Relaxed structures: Na2TiNi2S4

Films of Na2TiNi2S4 with (010) faces were cut to different thicknesses. Each has the bulk's composition, and bare surfaces. Indices refer to the conventional cell of the ordered crystal (C2/m). The in-plane lattice was held at the bulk's, and all atoms relaxed.

Na2TiNi2S4 (C2/m), relaxed in r2SCAN:
{"group": "C2/m", "cell": {"a": 13.167, "b": 3.529, "c": 6.924, "beta": 110.42}, "sites": [["Na", "4i", 0.1322, 0, 0.5572], ["Ni", "4i", 0.1801, 0.5, 0.9941], ["S", "4i", 0.0134, 0.5, 0.7598], ["S", "4i", 0.2012, 0, 0.1909], ["Ti", "2a", 0, 0, 0]]}

The (010) surface of Na2TiNi2S4 (C2/m), 3.5 Å film, relaxed in PBEsol:
18
Lattice="12.4958 0.0003 0 -1.4334 6.7465 0 0 0 14.7418" pbc="T T F"
S 0.254 1.787 5.251
S 10.809 4.96 5.251
Na 10.145 2.257 5.907
Na 0.917 4.49 5.907
Ni 1.951 1.868 6.52
Ni 9.111 4.879 6.52
Ti 0 0 6.615
S 3.487 3.263 7.015
S 7.575 3.484 7.015
S 2.044 0.111 7.727
S 9.019 6.636 7.727
Ti 5.531 3.373 8.127
Ni 3.58 1.506 8.222
Ni 7.483 5.241 8.222
Na 7.882 1.116 8.835
Na 3.181 5.63 8.835
S 5.277 1.586 9.49
S 5.785 5.16 9.49

The (010) surface of Na2TiNi2S4 (C2/m), 3.5 Å film, relaxed in r2SCAN:
18
Lattice="12.5558 0.146 0 -1.3616 6.7891 0 0 0 14.7418" pbc="T T F"
S 0.252 1.789 5.277
S 10.942 5.146 5.277
Na 10.201 2.415 5.884
Na 0.993 4.52 5.884
Ni 1.98 1.887 6.526
Ni 9.214 5.048 6.526
Ti 0 0 6.646
S 3.507 3.342 7.017
S 7.687 3.593 7.017
S 2.09 0.126 7.725
S 9.105 6.809 7.725
Ti 5.597 3.468 8.096
Ni 3.617 1.581 8.216
Ni 7.577 5.354 8.216
Na 7.952 1.198 8.858
Na 3.242 5.737 8.858
S 5.345 1.679 9.465
S 5.849 5.256 9.465

The (010) surface of Na2TiNi2S4 (C2/m), 5.2 Å film, spin-polarized, relaxed in PBEsol:
27
Lattice="12.4958 0.0003 0 -1.4334 6.7465 0 0 0 16.4836" pbc="T T F"
S 3.506 2.655 6.094
S 7.556 4.092 6.094
Na 8.269 1.232 6.296
Na 2.793 5.515 6.296
S -0.16 1.664 6.469
S 11.222 5.083 6.469
Ti 5.531 3.373 6.89
Ni 1.863 1.562 6.977
Ni 9.2 5.185 6.977
Ti 0 0 8.242
S 9.9 0.102 8.242
S 6.149 1.555 8.242
Ni 3.968 1.688 8.242
Na 10.474 2.895 8.242
Na 0.589 3.851 8.242
Ni 7.094 5.058 8.242
S 4.914 5.192 8.242
S 1.163 6.645 8.242
Ni 1.863 1.562 9.506
Ni 9.2 5.185 9.506
Ti 5.531 3.373 9.593
S -0.16 1.664 10.015
S 11.222 5.083 10.015
Na 8.269 1.232 10.188
Na 2.793 5.515 10.188
S 3.506 2.655 10.39
S 7.556 4.092 10.39

The (010) surface of Na2TiNi2S4 (C2/m), 5.2 Å film, spin-polarized, relaxed in r2SCAN:
27
Lattice="12.5558 0.146 0 -1.3616 6.7891 0 0 0 16.4836" pbc="T T F"
S 3.632 2.65 6.029
S 7.562 4.285 6.029
Na 8.329 1.389 6.232
Na 2.865 5.546 6.232
S -0.103 1.692 6.475
S 11.297 5.243 6.475
Ti 5.597 3.468 6.901
Ni 1.928 1.565 6.983
Ni 9.266 5.37 6.983
Ti 0 0 8.242
S 9.865 0.286 8.242
S 6.273 1.647 8.242
Ni 4.054 1.769 8.242
Na 10.596 3.032 8.242
Na 0.598 3.903 8.242
Ni 7.14 5.166 8.242
S 4.921 5.288 8.242
S 1.329 6.649 8.242
Ni 1.928 1.565 9.5
Ni 9.266 5.37 9.5
Ti 5.597 3.468 9.583
S -0.103 1.692 10.008
S 11.297 5.243 10.008
Na 8.329 1.389 10.252
Na 2.865 5.546 10.252
S 3.632 2.65 10.455
S 7.562 4.285 10.455

The (010) surface of Na2TiNi2S4 (C2/m), 7.0 Å film, relaxed in PBEsol:
36
Lattice="12.4958 0.0003 0 -1.4334 6.7465 0 0 0 18.2255" pbc="T T F"
S -0.136 1.683 6.161
S 11.198 5.063 6.161
S 3.378 3.183 6.276
S 7.684 3.564 6.276
Ni 1.91 1.598 6.626
Ni 9.152 5.149 6.626
Na 7.861 0.747 6.792
Na 3.201 5.999 6.792
Ti 5.531 3.373 7.134
Ti 0 0 7.725
Na 10.293 2.837 7.79
Na 0.77 3.91 7.79
S 2.431 0.126 8.103
S 8.631 6.621 8.103
Ni 3.518 2.116 8.269
Ni 7.545 4.631 8.269
S 5.709 1.567 8.496
S 5.353 5.18 8.496
S -0.178 1.807 9.729
S 11.24 4.94 9.729
Ni 2.013 1.258 9.957
Ni 9.049 5.489 9.957
S 3.1 3.247 10.122
S 7.962 3.499 10.122
Na 7.734 0.537 10.436
Na 3.328 6.21 10.436
Ti 5.531 3.373 10.501
Ti 0 0 11.091
Na 10.166 2.626 11.433
Na 0.897 4.12 11.433
Ni 3.621 1.775 11.599
Ni 7.442 4.971 11.599
S 2.153 0.191 11.949
S 8.91 6.556 11.949
S 5.667 1.69 12.065
S 5.395 5.057 12.065

The (010) surface of Na2TiNi2S4 (C2/m), 7.0 Å film, relaxed in r2SCAN:
36
Lattice="12.5558 0.146 0 -1.3616 6.7891 0 0 0 18.2255" pbc="T T F"
S -0.007 1.721 5.973
S 11.201 5.214 5.973
S 3.441 3.361 6.301
S 7.753 3.574 6.301
Ni 2.04 1.629 6.561
Ni 9.154 5.306 6.561
Na 7.845 0.795 6.913
Na 3.349 6.141 6.913
Ti 5.597 3.468 7.204
Ti 0 0 7.464
Na 10.425 2.933 7.567
Na 0.769 4.002 7.567
S 2.386 0.11 8.037
S 8.808 6.825 8.037
Ni 3.47 2.245 8.279
Ni 7.724 4.69 8.279
S 5.656 1.634 8.542
S 5.538 5.301 8.542
S -0.059 1.833 9.683
S 11.253 5.102 9.683
Ni 2.127 1.223 9.947
Ni 9.067 5.712 9.947
S 3.211 3.358 10.188
S 7.983 3.577 10.188
Na 7.728 0.681 10.659
Na 3.466 6.254 10.659
Ti 5.597 3.468 10.762
Ti 0 0 11.021
Na 10.308 2.819 11.313
Na 0.886 4.116 11.313
Ni 3.557 1.839 11.665
Ni 7.637 5.096 11.665
S 2.156 0.107 11.924
S 9.038 6.828 11.924
S 5.604 1.746 12.253
S 5.59 5.189 12.253
